Orthorhombic Al4PAs2Sb from first principles

This crystal was derived from In4PAs2Sb (Cmmm; itself made from InSb by substitution) by replacing In by Al.

Method
Structure relaxed by r2SCAN in our DFT code. Also run on that structure: LDA (VASP). Relaxed separately: PBEsol (our DFT code) and the machine-learned potential PET-OMat-S.

Computing times, on virtual CPUs of a shared Intel Xeon (Granite Rapids) server
Method | k-points | One run
r2SCAN (our DFT code) | 6×6×10 | 36 s on 4 CPUs
r2SCAN (VASP) | 6×6×10 | not given
PBEsol (our DFT code) | 6×6×10 | 79 s on 1 CPU
LDA (VASP) | 6×6×10 | not given
PET-OMat-S | n/a | under 1 s on 1 CPU
One run is the wall time to compute the 8-atom cell from scratch, at fixed geometry with those k-points, plus any analysis of its bands, orbitals and charges, which differs between methods.

The density of states is a broadened average over interpolated bands, and can be 20% or more from the value at the Fermi level itself. The formation energy's elemental references include orthorhombic P.

Structure
The crystal is orthorhombic, Cmmm (No. 65), with a = 7.686 Å, b = 10.664 Å, c = 3.692 Å. Its sites are P 2a (0, 0, 0); As 4f (1/4, 1/4, 1/2); Al 4i (0, 0.2391, 0), 4h (0.223, 0, 1/2); Sb 2b (0, 1/2, 0).

Stability
At 0 K, PET-OMat-S finds no imaginary vibration in a supercell of 64 atoms.

Properties
Formation energy (eV/atom): r2SCAN gives −0.197, PBEsol gives −0.191, PET-OMat-S gives −0.153
Volume per atom (Å³): r2SCAN gives 18.91, PBEsol gives 18.70, PET-OMat-S gives 19.27
Bulk modulus (GPa): PET-OMat-S gives 76
Density of states within 0.4 eV of E_F (states/eV per atom): r2SCAN gives 0.31, PBEsol gives 0.36, LDA gives 0.36

It has no band gap in r2SCAN. The tight-binding model GFN1-xTB disagrees on the volume per atom, giving 16.99 Å³.